Relaxed structures: WTe3

Shear strain was applied to WTe3 between [001] and [100]. The strain is the decrease of the right angle between them, in hundredths of a radian. Only the atoms relaxed in the strained cells.

WTe3 (Cmcm), relaxed in LDA (SIESTA):
{"group": "Cmcm", "cell": {"a": 3.527, "b": 13.025, "c": 8.481}, "sites": [["Te", "4c", 0, 0.4296, 0.25], ["Te", "8f", 0, 0.1475, 0.0633], ["W", "4c", 0, 0.2332, 0.75]]}

WTe3 (Cmcm), +1.8% shear strain between [001] and [100], relaxed in r2SCAN+rVV10 (our DFT code):
{"group": "C2/c", "cell": {"a": 3.565, "b": 13.715, "c": 8.42, "beta": 91.03}, "sites": [["Te", "4e", 0, 0.4193, 0.75], ["Te", "8f", 0.0004, 0.152, 0.937], ["W", "4e", 0, 0.2343, 0.25]]}

WTe3 (Cmcm), +1.8% shear strain between [001] and [100], relaxed in rVV10 (our DFT code):
{"group": "C2/c", "cell": {"a": 3.617, "b": 13.811, "c": 8.635, "beta": 91.03}, "sites": [["Te", "4e", 0, 0.4225, 0.75], ["Te", "8f", 0.0001, 0.1518, 0.9353], ["W", "4e", 0, 0.2328, 0.25]]}

WTe3 (Cmcm), +1.8% shear strain between [001] and [100], relaxed in BEEF-vdW (VASP):
{"group": "C2/c", "cell": {"a": 3.58, "b": 14.212, "c": 8.543, "beta": 91.03}, "sites": [["Te", "4e", 0, 0.4175, 0.25], ["Te", "8f", 0.0002, 0.1551, 0.4361], ["W", "4e", 0, 0.2329, 0.75]]}

WTe3 (Cmcm), +1.8% shear strain between [001] and [100], relaxed in LDA (SIESTA):
{"group": "C2/c", "cell": {"a": 3.527, "b": 13.026, "c": 8.48, "beta": 91.03}, "sites": [["Te", "4e", 0, 0.4296, 0.75], ["Te", "8f", 0.0008, 0.1475, 0.9367], ["W", "4e", 0, 0.233, 0.25]]}

WTe3 (Cmcm), +3.6% shear strain between [001] and [100], relaxed in r2SCAN+rVV10 (our DFT code):
{"group": "C2/c", "cell": {"a": 3.565, "b": 13.715, "c": 8.421, "beta": 92.06}, "sites": [["Te", "4e", 0, 0.4196, 0.75], ["Te", "8f", 0.0007, 0.152, 0.9369], ["W", "4e", 0, 0.2341, 0.25]]}

WTe3 (Cmcm), +3.6% shear strain between [001] and [100], relaxed in rVV10 (our DFT code):
{"group": "C2/c", "cell": {"a": 3.617, "b": 13.811, "c": 8.636, "beta": 92.06}, "sites": [["Te", "4e", 0, 0.4228, 0.25], ["Te", "8f", 0.0001, 0.1519, 0.4352], ["W", "4e", 0, 0.2325, 0.75]]}

WTe3 (Cmcm), +3.6% shear strain between [001] and [100], relaxed in BEEF-vdW (VASP):
{"group": "C2/c", "cell": {"a": 3.581, "b": 14.212, "c": 8.544, "beta": 92.06}, "sites": [["Te", "4e", 0, 0.4178, 0.25], ["Te", "8f", 0.0003, 0.1552, 0.436], ["W", "4e", 0, 0.2326, 0.75]]}

WTe3 (Cmcm), +3.6% shear strain between [001] and [100], relaxed in LDA (SIESTA):
{"group": "C2/c", "cell": {"a": 3.528, "b": 13.026, "c": 8.481, "beta": 92.06}, "sites": [["Te", "4e", 0, 0.4299, 0.75], ["Te", "8f", 0.0015, 0.1476, 0.9366], ["W", "4e", 0, 0.2327, 0.25]]}

WTe3 (Cmcm), +5.4% shear strain between [001] and [100], relaxed in r2SCAN+rVV10 (our DFT code):
{"group": "C2/c", "cell": {"a": 3.566, "b": 13.715, "c": 8.423, "beta": 93.09}, "sites": [["Te", "4e", 0, 0.42, 0.75], ["Te", "8f", 0.0011, 0.1522, 0.9367], ["W", "4e", 0, 0.2336, 0.25]]}

WTe3 (Cmcm), +5.4% shear strain between [001] and [100], relaxed in rVV10 (our DFT code):
{"group": "C2/c", "cell": {"a": 3.618, "b": 13.811, "c": 8.638, "beta": 93.09}, "sites": [["Te", "4e", 0, 0.4233, 0.75], ["Te", "8f", 0.0001, 0.1521, 0.935], ["W", "4e", 0, 0.2319, 0.25]]}

WTe3 (Cmcm), +5.4% shear strain between [001] and [100], relaxed in BEEF-vdW (VASP):
{"group": "C2/c", "cell": {"a": 3.581, "b": 14.212, "c": 8.546, "beta": 93.09}, "sites": [["Te", "4e", 0, 0.4183, 0.25], ["Te", "8f", 0.0003, 0.1554, 0.4358], ["W", "4e", 0, 0.2321, 0.75]]}

WTe3 (Cmcm), +5.4% shear strain between [001] and [100], relaxed in LDA (SIESTA):
{"group": "C2/c", "cell": {"a": 3.528, "b": 13.026, "c": 8.483, "beta": 93.09}, "sites": [["Te", "4e", 0, 0.4304, 0.75], ["Te", "8f", 0.0022, 0.1478, 0.9363], ["W", "4e", 0, 0.2321, 0.25]]}
